Relaxed structures: Ti3CoPt2Si3

In Ti3CoPt2Si3, every Co atom was replaced by V, Ru, Pd or Ir. Each began in the structure of Ti3CoPt2Si3, and the atoms and the lattice relaxed within its symmetry.

Ti3VPt2Si3 (P3m1), relaxed in PBEsol (VASP):
{"group": "P3m1", "cell": {"a": 4.0, "c": 10.787}, "sites": [["Pt", "1a", 0, 0, 0.9895], ["Pt", "1c", "2/3", "1/3", 0.6813], ["Si", "1a", 0, 0, 0.7559], ["Si", "1b", "1/3", "2/3", 0.0967], ["Si", "1c", "2/3", "1/3", 0.9078], ["Ti", "1a", 0, 0, 0.2363], ["Ti", "1b", "1/3", "2/3", 0.5894], ["Ti", "1c", "2/3", "1/3", 0.4087], ["V", "1b", "1/3", "2/3", 0.3344]]}

Ti3RuPt2Si3 (P3m1), relaxed in PBEsol (VASP):
{"group": "P3m1", "cell": {"a": 4.025, "c": 10.682}, "sites": [["Pt", "1a", 0, 0, 0.9922], ["Pt", "1c", "2/3", "1/3", 0.6789], ["Ru", "1b", "1/3", "2/3", 0.3281], ["Si", "1a", 0, 0, 0.7557], ["Si", "1b", "1/3", "2/3", 0.0888], ["Si", "1c", "2/3", "1/3", 0.9102], ["Ti", "1a", 0, 0, 0.2389], ["Ti", "1b", "1/3", "2/3", 0.5904], ["Ti", "1c", "2/3", "1/3", 0.4166]]}

Ti3PdPt2Si3 (P3m1), relaxed in PBEsol (VASP):
{"group": "P3m1", "cell": {"a": 4.048, "c": 10.72}, "sites": [["Pd", "1b", "1/3", "2/3", 0.3232], ["Pt", "1a", 0, 0, 0.9933], ["Pt", "1c", "2/3", "1/3", 0.6829], ["Si", "1a", 0, 0, 0.7548], ["Si", "1b", "1/3", "2/3", 0.0829], ["Si", "1c", "2/3", "1/3", 0.9111], ["Ti", "1a", 0, 0, 0.2368], ["Ti", "1b", "1/3", "2/3", 0.592], ["Ti", "1c", "2/3", "1/3", 0.4229]]}

Ti3IrPt2Si3 (P3m1), relaxed in PBEsol (VASP):
{"group": "P3m1", "cell": {"a": 4.042, "c": 10.67}, "sites": [["Ir", "1b", "1/3", "2/3", 0.3262], ["Pt", "1a", 0, 0, 0.9929], ["Pt", "1c", "2/3", "1/3", 0.6803], ["Si", "1a", 0, 0, 0.7555], ["Si", "1b", "1/3", "2/3", 0.0856], ["Si", "1c", "2/3", "1/3", 0.9111], ["Ti", "1a", 0, 0, 0.239], ["Ti", "1b", "1/3", "2/3", 0.5903], ["Ti", "1c", "2/3", "1/3", 0.4191]]}
